Magnetic moments of SmCr4Al8 (I4/mmm)

The starting structure is Materials Project mp-1104931.

VASP relaxed the atoms and the lattice in PBE, with PBE PAW potentials (Al, Cr_pv, Sm_3), a 520 eV cutoff, Gaussian smearing of 0.1 eV and 5×3×3 k-points along the computed cell's own vectors. The spins are collinear and spin–orbit coupling is left out, so no moment has an orbital part. An atom's moment is the part within a sphere round it, so the atoms' moments needn't add up to the cell's. In a test, such moments on V to Ni lay typically 0.2 to 0.4 μB from measured ordered moments. In a test, a search of spin orders like the one below ended with antiparallel spins for three in four known antiferromagnets, and with parallel ones for seven in eight ferromagnets.

Computing times, on virtual CPUs of a shared Intel Xeon server
Method | k-points | Work | Runs | Total CPU time
PBE (VASP) | 5×3×3 | 1 cell of 26 atoms, relaxed | 9 | 5.5 h
A total includes any relaxation, mostly from another method's geometry, and further runs for band edges, spin states, other properties or references, whose cells and meshes can differ.

The 4f electrons of Sm are frozen in the core, as in Sm³⁺, so no computed moment includes theirs. By Hund's rules the free ion has 0.71 μB, from spin and orbit together, and a crystal's field can lower that. The PBE formation energy is against the pure elements, each relaxed by the same method, and has no fitted corrections. In a test on known compounds, such values lay typically 0.05 eV per atom from measured enthalpies, and over 0.18 in one case of ten. It doesn't show whether the crystal is stable against other compounds.

The crystal is tetragonal (I4/mmm). Its 26-atom cell in JSON:
{"lattice_angstrom": [[0.0, 0.0, 5.0591], [0.0, 8.9783, 0.0], [-8.9783, 0.0, 0.0]], "species": ["Al", "Al", "Al", "Al", "Al", "Al", "Al", "Al", "Al", "Al", "Al", "Al", "Al", "Al", "Al", "Al", "Cr", "Cr", "Cr", "Cr", "Cr", "Cr", "Cr", "Cr", "Sm", "Sm"], "fractional": [[0.0, 0.3397, 0.0], [0.0, 0.6603, 0.0], [0.0, 0.0, 0.3397], [0.0, 0.0, 0.6603], [0.0, 0.2762, 0.5], [0.5, 0.2238, 0.0], [0.5, 0.0, 0.7762], [0.0, 0.5, 0.7238], [0.5, 0.8397, 0.5], [0.5, 0.1603, 0.5], [0.5, 0.5, 0.8397], [0.5, 0.5, 0.1603], [0.5, 0.7762, 0.0], [0.0, 0.7238, 0.5], [0.0, 0.5, 0.2762], [0.5, 0.0, 0.2238], [0.75, 0.25, 0.75], [0.25, 0.25, 0.75], [0.25, 0.75, 0.75], [0.25, 0.25, 0.25], [0.25, 0.75, 0.25], [0.75, 0.75, 0.25], [0.75, 0.25, 0.25], [0.75, 0.75, 0.75], [0.0, 0.0, 0.0], [0.5, 0.5, 0.5]]}

Spin moments in μB, without the 4f electrons of Sm, in the same order of atoms:
PBE: 0.00 0.00 0.00 0.00 0.00 0.00 0.00 0.00 0.00 0.00 0.00 0.00 0.00 0.00 0.00 0.00 1.00 −1.00 1.00 1.00 −1.00 1.00 −1.00 −1.00 0.00 0.00

Property | Method and value
Net spin moment of the 26-atom cell, without the 4f electrons of Sm | PBE gives 0.00 μB
Formation energy | PBE gives −0.203 eV/atom
Volume | PBE gives 15.69 Å³ per atom

In PBE the state given has antiparallel spins that cancel, and no gap or one of under 0.1 eV. Its spins started with sizes of 3 μB on Cr. The cell was doubled to hold this order. The crystal was first relaxed from a start with parallel spins, and two other patterns of signs were then tried at that geometry. The lower lay 9 meV per atom of Cr below the first state, so it was relaxed in its turn and is the one given. The first had parallel spins, with a net moment of 5.63 μB for this cell. So small a difference leaves the true order open. The relaxation kept the symmetry of the atoms and their starting spins. Any distortions of under 0.02 Å were then averaged out.